Trigonal YAgMn3O8 from first principles

The starting structure is that of LiYMo3O8 (P3m1), with Mo replaced by Mn, and Li replaced by Ag.

Method
VASP relaxed the atoms and the lattice in PBE+U, with PBE PAW potentials (O, Mn_pv, Y_sv, Ag), a 520 eV cutoff, Gaussian smearing of 0.05 eV, U = 3.9 eV on Mn d and 5×5×4 k-points along the computed cell's own vectors. r2SCAN was run once at that geometry, with no U, from the same starting spins. The spins are collinear and spin–orbit coupling is left out, so no moment has an orbital part. An atom's moment is the part within a sphere round it, so the atoms' moments needn't add up to the cell's. In a test, such moments on V to Ni lay typically 0.2 to 0.4 μB from measured ordered moments. In a test, a search of spin orders like the one below ended with antiparallel spins for three in four known antiferromagnets, and with parallel ones for seven in eight ferromagnets.

Computing times, on virtual CPUs of a shared server
Method | k-points | Work | Runs | Total CPU time
PBE+U (VASP) | 5×5×4 | 1 cell of 13 atoms, relaxed | 6 | 3.1 h
r2SCAN (VASP) | 5×5×4 | 1 cell of 13 atoms, fixed geometry | 1 | 18 min
A total includes any relaxation, mostly from another method's geometry, and further runs for band edges, spin states, other properties or references, whose cells and meshes can differ.

The PBE+U formation energy is against the pure elements, each relaxed by the same method but with no U on Mn. It includes the fitted corrections of Wang et al. (2021) that the Materials Project uses: −0.687 eV for each O and −1.668 eV for each Mn. In a test on known compounds, such values lay typically 0.05 eV per atom from measured enthalpies, and over 0.18 in one case of ten. It doesn't show whether the crystal is stable against other compounds.

Structure
The crystal is trigonal, P3m1 (No. 156), with a = 5.802 Å, c = 5.385 Å. These and the sites are of the conventional cell, and the computed one has 13 atoms.

Element | Site | Position | Spin moment in PBE+U (μB) | Spin moment in r2SCAN (μB)
O | 1a | 0, 0, 0.0962 | −0.08 | −0.01
O | 3d | 0.0190, 0.5095, 0.0498 | −0.07 | 0.02
O | 1b | 1/3, 2/3, 0.4332 | −0.10 | −0.01
O | 3d | 0.3302, 0.1651, 0.4466 | −0.08 | −0.01
Mn | 3d | 0.1709, 0.3417, 0.2503 | 3.18 | 2.92
Y | 1c | 2/3, 1/3, 0.7558 | 0.01 | 0.02
Ag | 1a | 0, 0, 0.7267 | −0.02 | 0.02

Results
Net spin moment of the 13-atom cell: PBE+U gives 9.00 μB, r2SCAN gives 9.00 μB
Formation energy: PBE+U gives −1.962 eV/atom
Volume: PBE+U gives 12.07 Å³ per atom

In PBE+U the state given has parallel spins, and a gap at the computed k-points. Its spins started with sizes of 5 μB on Mn. The crystal was first relaxed from a start with parallel spins, and two other patterns of signs were then tried at that geometry. The first state is the one given. The nearest other had antiparallel spins that cancel, and lay 2 meV per atom of Mn above it. So small a difference leaves the true order open. The relaxation kept the symmetry of the atoms and their starting spins. Any distortions of under 0.02 Å were then averaged out.